Relaxed structures: MnFeNi

The amount of Co in MnFeNi was varied, by putting it in place of one Ni atom in cells of 27 and 12 atoms. In each cell the atoms and the lattice relaxed.

Co substituting for Ni in MnFeNi (P3m1), 11.1% Co, spin-polarized, relaxed in r2SCAN (VASP) (doubtful: the cells may be in different spin or electronic states, so their differences needn't come from the stated change):
{"group": "R3m", "cell": {"a": 7.896, "c": 18.426}, "sites": [["Co", "3a", 0, 0, 0.6629], ["Fe", "9b", 0.11, 0.555, 0.2243], ["Fe", "9b", 0.1102, 0.5551, 0.8924], ["Fe", "9b", 0.111, 0.222, 0.8918], ["Mn", "9b", 0.2211, 0.1106, 0.7758], ["Mn", "9b", 0.222, 0.4441, 0.1093], ["Mn", "9b", 0.2222, 0.4444, 0.7768], ["Ni", "3a", 0, 0, 0.3323], ["Ni", "3a", 0, 0, 0.9992], ["Ni", "18c", 0.0007, 0.3348, 0.3324]]}

Co substituting for Ni in MnFeNi (P3m1), 11.1% Co, spin-polarized, relaxed in PBEsol (VASP) (doubtful: the cells may be in different spin or electronic states, so their differences needn't come from the stated change):
{"group": "R3m", "cell": {"a": 7.278, "c": 17.92}, "sites": [["Co", "3a", 0, 0, 0.6673], ["Fe", "9b", 0.1107, 0.2213, 0.2189], ["Fe", "9b", 0.1108, 0.2215, 0.553], ["Fe", "9b", 0.111, 0.222, 0.8853], ["Mn", "9b", 0.2214, 0.1107, 0.7801], ["Mn", "9b", 0.2216, 0.1108, 0.1144], ["Mn", "9b", 0.2218, 0.1109, 0.448], ["Ni", "3a", 0, 0, 0.3336], ["Ni", "3a", 0, 0, 0.9999], ["Ni", "18c", 0.0001, 0.3326, 0.6667]]}
